Hg4SeTe3 (Cm)

This crystal was modelled from Cd4SeTe3 (Cm; itself made from CdTe by substitution) by replacing Cd by Hg.

We optimised the atoms and lattice with plane-wave r2SCAN in VASP, keeping the symmetry. For comparison we relaxed it with PBE (VASP) and the machine-learned potential PET-OMat-S+D3(BJ).

Computing times, on virtual CPUs of a shared server
Method | k-points | One run
r2SCAN (VASP) | 6×6×6 | not given
r2SCAN (GPAW) | 6×6×6 | 6.8 min on 8 CPUs
PBE (VASP) | 6×6×6 | not given
SCAN (VASP) | 6×6×6 | not given
PET-OMat-S+D3(BJ) | n/a | under 1 s on 1 CPU
One run is the wall time to compute the 8-atom cell from scratch, at fixed geometry with those k-points, plus any analysis of its bands, orbitals and charges, which differs between methods.

The crystal is monoclinic (Cm). Its primitive cell in extended XYZ format, in Å:
8
Lattice="0 -4.5887 0 -7.9149 0 0.001 -3.9573 2.2944 -7.5142" pbc="T T T"
Se -5.266 0 -0.928
Hg -6.674 -2.294 -7.489
Hg -5.24 0 -3.641
Hg -6.535 -2.294 -0.117
Hg -9.256 -2.294 -3.768
Te -6.577 -2.294 -4.644
Te -2.636 0 -4.768
Te -1.348 -2.294 -0.943

Property | r2SCAN | PBE | PET-OMat-S+D3(BJ)
Formation energy (eV/atom) | −0.190 | −0.158 | −0.095
Volume per atom (Å³) | 34.12 | 35.38 | 33.76
Bulk modulus (GPa) | n/a | n/a | 39

It has no band gap in r2SCAN.

At 0 K, PET-OMat-S+D3(BJ) finds no imaginary vibration in a supercell of 64 atoms.